Relaxed structures: K2OsO2Cl4

In K2OsO2Cl4, a fraction x of the Cl atoms was replaced by Br. Every composition used one cell of 9 atoms with 4 of these sites, and the atoms and the lattice relaxed.

K2OsO2Cl4 (I4/mmm), relaxed in PBEsol (VASP):
{"group": "I4/mmm", "cell": {"a": 6.992, "c": 8.578}, "sites": [["Cl", "8h", 0.2415, 0.2415, 0], ["K", "4d", 0, 0.5, 0.25], ["O", "4e", 0, 0, 0.2039], ["Os", "2a", 0, 0, 0]]}

K2OsO2Cl4 (I4/mmm), relaxed in LDA (our DFT code):
{"group": "I4/mmm", "cell": {"a": 6.8, "c": 8.106}, "sites": [["Cl", "8h", 0.2464, 0.2464, 0], ["K", "4d", 0, 0.5, 0.25], ["O", "4e", 0, 0, 0.2138], ["Os", "2a", 0, 0, 0]]}

K2OsO2Cl4 (I4/mmm), relaxed in r2SCAN+D3(BJ)-ATM (our DFT code):
{"group": "I4/mmm", "cell": {"a": 6.986, "c": 8.454}, "sites": [["Cl", "8h", 0.2428, 0.2428, 0], ["K", "4d", 0, 0.5, 0.25], ["O", "4e", 0, 0, 0.2051], ["Os", "2a", 0, 0, 0]]}

K2OsO2Cl4 (I4/mmm), relaxed in MS0 (VASP):
{"group": "I4/mmm", "cell": {"a": 7.081, "c": 8.65}, "sites": [["Cl", "8h", 0.2395, 0.2395, 0], ["K", "4d", 0, 0.5, 0.25], ["O", "4e", 0, 0, 0.2013], ["Os", "2a", 0, 0, 0]]}

K2OsO2BrCl3 (Fmm2), unstable to distortion according to a learned potential, relaxed in PBEsol (VASP):
{"group": "Fmm2", "cell": {"a": 8.64, "b": 10.203, "c": 9.868}, "sites": [["Br", "4a", 0, 0, 0.2561], ["Cl", "4a", 0, 0, 0.7565], ["Cl", "8c", 0, 0.2342, 0.9965], ["K", "8b", 0.25, 0.25, 0.2432], ["O", "8d", 0.2022, 0, 0.0053], ["Os", "4a", 0, 0, 0.9975]]}

K2OsO2BrCl3 (Fmm2), unstable to distortion according to a learned potential, relaxed in r2SCAN (our DFT code):
{"group": "Fmm2", "cell": {"a": 8.658, "b": 10.286, "c": 9.959}, "sites": [["Br", "4a", 0, 0, 0.2556], ["Cl", "4a", 0, 0, 0.7575], ["Cl", "8c", 0, 0.2337, 0.9958], ["K", "8b", 0.25, 0.25, 0.2418], ["O", "8d", 0.1998, 0, 0.0073], ["Os", "4a", 0, 0, 0.997]]}

K2OsO2BrCl3 (Fmm2), unstable to distortion according to a learned potential, relaxed in LDA (our DFT code):
{"group": "Fmm2", "cell": {"a": 8.157, "b": 9.962, "c": 9.58}, "sites": [["Br", "4a", 0, 0, 0.2622], ["Cl", "4a", 0, 0, 0.7515], ["Cl", "8c", 0, 0.2381, 0.995], ["K", "8b", 0.25, 0.25, 0.2411], ["O", "8d", 0.2119, 0, 0.0086], ["Os", "4a", 0, 0, 0.9968]]}

K2OsO2BrCl3 (Fmm2), unstable to distortion according to a learned potential, relaxed in r2SCAN+D3(BJ)-ATM (our DFT code):
{"group": "Fmm2", "cell": {"a": 8.51, "b": 10.211, "c": 9.873}, "sites": [["Br", "4a", 0, 0, 0.2571], ["Cl", "4a", 0, 0, 0.7553], ["Cl", "8c", 0, 0.2352, 0.9961], ["K", "8b", 0.25, 0.25, 0.2429], ["O", "8d", 0.2034, 0, 0.0064], ["Os", "4a", 0, 0, 0.9969]]}

K2OsO2BrCl3 (Fmm2), unstable to distortion according to a learned potential, relaxed in MS0 (VASP):
{"group": "Fmm2", "cell": {"a": 8.725, "b": 10.345, "c": 9.997}, "sites": [["Br", "4a", 0, 0, 0.2529], ["Cl", "4a", 0, 0, 0.7578], ["Cl", "8c", 0, 0.232, 0.9979], ["K", "8b", 0.25, 0.25, 0.2461], ["O", "8d", 0.1995, 0, 0.0016], ["Os", "4a", 0, 0, 0.9981]]}

K2OsO2Br2Cl2 (Fmmm), unstable to distortion according to a learned potential, relaxed in PBEsol (VASP):
{"group": "Fmmm", "cell": {"a": 8.7, "b": 9.862, "c": 10.444}, "sites": [["Br", "8h", 0, 0.2422, 0.5], ["Cl", "8i", 0, 0, 0.2291], ["K", "8f", 0.25, 0.25, 0.25], ["O", "8g", 0.2009, 0, 0], ["Os", "4a", 0, 0, 0]]}

K2OsO2Br2Cl2 (Fmmm), unstable to distortion according to a learned potential, relaxed in r2SCAN (our DFT code):
{"group": "Fmmm", "cell": {"a": 8.738, "b": 9.952, "c": 10.533}, "sites": [["Br", "8h", 0, 0.2431, 0.5], ["Cl", "8i", 0, 0, 0.2285], ["K", "8f", 0.25, 0.25, 0.25], ["O", "8g", 0.1983, 0, 0], ["Os", "4a", 0, 0, 0]]}

K2OsO2Br2Cl2 (Fmmm), unstable to distortion according to a learned potential, relaxed in LDA (our DFT code):
{"group": "Fmmm", "cell": {"a": 8.219, "b": 9.565, "c": 10.216}, "sites": [["Br", "8h", 0, 0.2363, 0.5], ["Cl", "8i", 0, 0, 0.2324], ["K", "8f", 0.25, 0.25, 0.25], ["O", "8g", 0.2108, 0, 0], ["Os", "4a", 0, 0, 0]]}

K2OsO2Br2Cl2 (Fmmm), unstable to distortion according to a learned potential, relaxed in r2SCAN+D3(BJ)-ATM (our DFT code):
{"group": "Fmmm", "cell": {"a": 8.588, "b": 9.868, "c": 10.464}, "sites": [["Br", "8h", 0, 0.2412, 0.5], ["Cl", "8i", 0, 0, 0.2298], ["K", "8f", 0.25, 0.25, 0.25], ["O", "8g", 0.2018, 0, 0], ["Os", "4a", 0, 0, 0]]}

K2OsO2Br2Cl2 (Fmmm), unstable to distortion according to a learned potential, relaxed in MS0 (VASP):
{"group": "Fmmm", "cell": {"a": 8.802, "b": 9.994, "c": 10.601}, "sites": [["Br", "8h", 0, 0.2446, 0.5], ["Cl", "8i", 0, 0, 0.2267], ["K", "8f", 0.25, 0.25, 0.25], ["O", "8g", 0.1978, 0, 0], ["Os", "4a", 0, 0, 0]]}

K2OsO2Br3Cl (Fmm2), unstable to distortion according to a learned potential, relaxed in PBEsol (VASP):
{"group": "Fmm2", "cell": {"a": 8.756, "b": 10.183, "c": 10.447}, "sites": [["Br", "4a", 0, 0, 0.7589], ["Br", "8c", 0, 0.2498, 0.0022], ["Cl", "4a", 0, 0, 0.2316], ["K", "8b", 0.25, 0.25, 0.253], ["O", "8d", 0.1995, 0, 0.9982], ["Os", "4a", 0, 0, 0.0027]]}

K2OsO2Br3Cl (Fmm2), unstable to distortion according to a learned potential, relaxed in r2SCAN (our DFT code):
{"group": "Fmm2", "cell": {"a": 8.779, "b": 10.286, "c": 10.553}, "sites": [["Br", "4a", 0, 0, 0.7596], ["Br", "8c", 0, 0.2488, 0.003], ["Cl", "4a", 0, 0, 0.2304], ["K", "8b", 0.25, 0.25, 0.2545], ["O", "8d", 0.1972, 0, 0.996], ["Os", "4a", 0, 0, 0.0032]]}

K2OsO2Br3Cl (Fmm2), unstable to distortion according to a learned potential, relaxed in LDA (our DFT code):
{"group": "Fmm2", "cell": {"a": 8.245, "b": 9.897, "c": 10.207}, "sites": [["Br", "4a", 0, 0, 0.755], ["Br", "8c", 0, 0.2449, 0.5033], ["Cl", "4a", 0, 0, 0.2351], ["K", "8b", 0.25, 0.25, 0.2554], ["O", "8d", 0.2097, 0, 0.9946], ["Os", "4a", 0, 0, 0.0034]]}

K2OsO2Br3Cl (Fmm2), unstable to distortion according to a learned potential, relaxed in r2SCAN+D3(BJ)-ATM (our DFT code):
{"group": "Fmm2", "cell": {"a": 8.613, "b": 10.202, "c": 10.479}, "sites": [["Br", "4a", 0, 0, 0.7586], ["Br", "8c", 0, 0.2494, 0.5023], ["Cl", "4a", 0, 0, 0.2322], ["K", "8b", 0.25, 0.25, 0.2531], ["O", "8d", 0.2011, 0, 0.9976], ["Os", "4a", 0, 0, 0.0031]]}

K2OsO2Br3Cl (Fmm2), unstable to distortion according to a learned potential, relaxed in MS0 (VASP):
{"group": "Fmm2", "cell": {"a": 8.857, "b": 10.325, "c": 10.613}, "sites": [["Br", "4a", 0, 0, 0.7624], ["Br", "8c", 0, 0.2474, 0.0012], ["Cl", "4a", 0, 0, 0.2296], ["K", "8b", 0.25, 0.25, 0.2507], ["O", "8d", 0.1965, 0, 0.001], ["Os", "4a", 0, 0, 0.0023]]}

K2OsO2Br4 (I4/mmm), relaxed in HSE06 (our DFT code):
{"group": "I4/mmm", "cell": {"a": 7.534, "c": 9.115}, "sites": [["Br", "8h", 0.2393, 0.2393, 0], ["K", "4d", 0, 0.5, 0.25], ["O", "4e", 0, 0, 0.1885], ["Os", "2a", 0, 0, 0]]}

K2OsO2Br4 (I4/mmm), relaxed in PBEsol (VASP):
{"group": "I4/mmm", "cell": {"a": 7.382, "c": 8.808}, "sites": [["Br", "8h", 0.2439, 0.2439, 0], ["K", "4d", 0, 0.5, 0.25], ["O", "4e", 0, 0, 0.1984], ["Os", "2a", 0, 0, 0]]}

K2OsO2Br4 (I4/mmm), relaxed in r2SCAN (our DFT code):
{"group": "I4/mmm", "cell": {"a": 7.461, "c": 8.833}, "sites": [["Br", "8h", 0.2428, 0.2428, 0], ["K", "4d", 0, 0.5, 0.25], ["O", "4e", 0, 0, 0.1961], ["Os", "2a", 0, 0, 0]]}

K2OsO2Br4 (I4/mmm), relaxed in LDA (our DFT code):
{"group": "I4/mmm", "cell": {"a": 7.197, "c": 8.289}, "sites": [["Br", "8h", 0.2482, 0.2482, 0], ["K", "4d", 0, 0.5, 0.25], ["O", "4e", 0, 0, 0.2089], ["Os", "2a", 0, 0, 0]]}

K2OsO2Br4 (I4/mmm), relaxed in r2SCAN+D3(BJ)-ATM (our DFT code):
{"group": "I4/mmm", "cell": {"a": 7.403, "c": 8.66}, "sites": [["Br", "8h", 0.2444, 0.2444, 0], ["K", "4d", 0, 0.5, 0.25], ["O", "4e", 0, 0, 0.2001], ["Os", "2a", 0, 0, 0]]}

K2OsO2Br4 (I4/mmm), relaxed in MS0 (VASP):
{"group": "I4/mmm", "cell": {"a": 7.499, "c": 8.917}, "sites": [["Br", "8h", 0.241, 0.241, 0], ["K", "4d", 0, 0.5, 0.25], ["O", "4e", 0, 0, 0.1952], ["Os", "2a", 0, 0, 0]]}
